Crystal record: RhCoPd2 (C2/m)

This crystal was modelled from RhCoPt2 (C2/m; itself made from RhPt by substitution) by replacing Pt by Pd.

PBEsol: plane-wave DFT, gave the structure
SevenNet-l3i5: machine-learned potential, relaxed for itself
r2SCAN: meta-GGA DFT, at the PBEsol geometry

Computing times, on virtual CPUs of a shared Intel Xeon (Granite Rapids) server
Method | k-points | One run
PBEsol | 14×14×8 | 2.3 min on 4 CPUs
r2SCAN | 14×14×8 | 1.9 min on 6 CPUs
SevenNet-l3i5 | n/a | under 1 s on 1 CPU
One run is the wall time to compute the 4-atom cell from scratch, at fixed geometry with those k-points, plus any analysis of its bands, orbitals and charges, which differs between methods.

The density of states is a broadened average over interpolated bands, and can be 20% or more from the value at the Fermi level itself. The Fermi velocity is from interpolated bands, which at times puts it 10 to 20% too low. Bulk RhCoPd2 was computed with parallel spins. At its relaxed geometry under PBEsol, the lower of two antiparallel starts ends about 30 meV per magnetic atom higher, and no other order was tried.

The crystal is monoclinic (C2/m). Its primitive cell in JSON:
{"lattice_angstrom": [[-0.7963, -1.3381, -4.3686], [-0.7963, 1.3381, -4.3686], [4.6181, 0.0, 0.0057]], "species": ["Co", "Rh", "Pd", "Pd"], "fractional": [[0.5, 0.5, 0.0], [0.0, 0.0, 0.5], [0.7535, 0.7535, 0.7544], [0.2465, 0.2465, 0.2456]]}

Formation energy (eV/atom): PBEsol gives 0.117, SevenNet-l3i5 gives 0.111
Spin moment per atom (μB): PBEsol gives 0.86, r2SCAN gives 1.00
Volume per atom (Å³): PBEsol gives 13.50, SevenNet-l3i5 gives 14.30
Bulk modulus (GPa): SevenNet-l3i5 gives 196
Density of states at E_F (states/eV per atom): PBEsol gives 1.33, r2SCAN gives 0.95
Mean Fermi velocity (10⁵ m/s): PBEsol gives 2.9, r2SCAN gives 3.6

It has no band gap in PBEsol, and the states at the Fermi level are mainly Pd d, Co d and Rh d.

At 0 K, SevenNet-l3i5 finds no imaginary vibration in a supercell of 32 atoms. In PBEsol it is unstable against its elements.